Relaxed structures: HfSn2Se6

One point defect at a time was put into HfSn2Se6: Se vacancy (next to 1 Hf and 2 Sn); Se interstitial. The perfect cell has 27 atoms. Its lattice was held, and the atoms relaxed.

A neutral Se vacancy (next to 1 Hf and 2 Sn) in HfSn2Se6 (C2/m), 27-atom cell, relaxed in PBE+D3(BJ) (GPAW):
26
Lattice="-2.3232 0 8.5334 -6.977 -5.692 -0.2367 6.977 -5.692 0.2367" pbc="T T T"
Se -5.23 -5.733 0.199
Se 1.845 -7.589 0.291
Se 1.747 -3.753 0.436
Sn -2.687 -5.666 1.34
Sn -2.668 -1.897 1.349
Sn 4.29 -3.82 1.576
Se -0.218 -9.429 2.644
Se -0.218 -5.75 2.644
Se -0.208 -1.897 2.6
Se -3.744 -7.589 3.098
Se -3.547 -3.782 3.135
Se 3.43 -5.704 3.372
Hf -8.1 -5.7 3.992
Hf -1.457 -7.589 4.1
Hf -1.123 -3.786 4.229
Se -5.697 -5.674 5.193
Se 1.28 -3.813 5.43
Se -1.951 -9.429 5.907
Se -1.951 -5.75 5.907
Se -2.058 -1.897 5.886
Sn -6.626 -3.961 7.088
Sn 0.354 -1.897 7.186
Sn 0.351 -5.526 7.325
Se -4.122 -3.783 8.099
Se -4.168 -7.589 8.164
Se 2.855 -5.703 8.336

A neutral Se interstitial in HfSn2Se6 (C2/m), 27-atom cell, relaxed in PBE+D3(BJ) (GPAW):
28
Lattice="-2.3232 0 8.5334 -6.977 -5.692 -0.2367 6.977 -5.692 0.2367" pbc="T T T"
Se -5.401 -5.568 0.155
Se 1.855 -7.526 0.458
Se 1.701 -3.794 0.505
Se -0.764 -6.369 1.475
Sn 4.354 -7.491 1.594
Sn -3.217 -5.48 1.585
Sn 4.192 -3.772 1.667
Se -0.182 -9.481 2.602
Se -0.282 -1.887 2.691
Se -3.646 -7.6 3.22
Se -3.654 -3.57 3.273
Se 3.565 -5.672 3.431
Se 0.432 -5.273 3.357
Hf -1.038 -7.376 4.046
Hf -7.949 -5.531 4.122
Hf -1.272 -3.616 4.507
Se -5.645 -5.706 5.359
Se 1.246 -7.504 5.528
Se 1.212 -3.596 5.654
Se -1.996 -9.3 5.843
Se -2.122 -5.69 5.93
Se -2.116 -1.713 6.072
Sn 0.351 -9.376 7.171
Sn 0.296 -5.611 7.244
Sn 0.233 -1.836 7.392
Se -4.213 -7.738 8.122
Se -4.292 -3.81 8.262
Se 2.804 -5.59 8.438
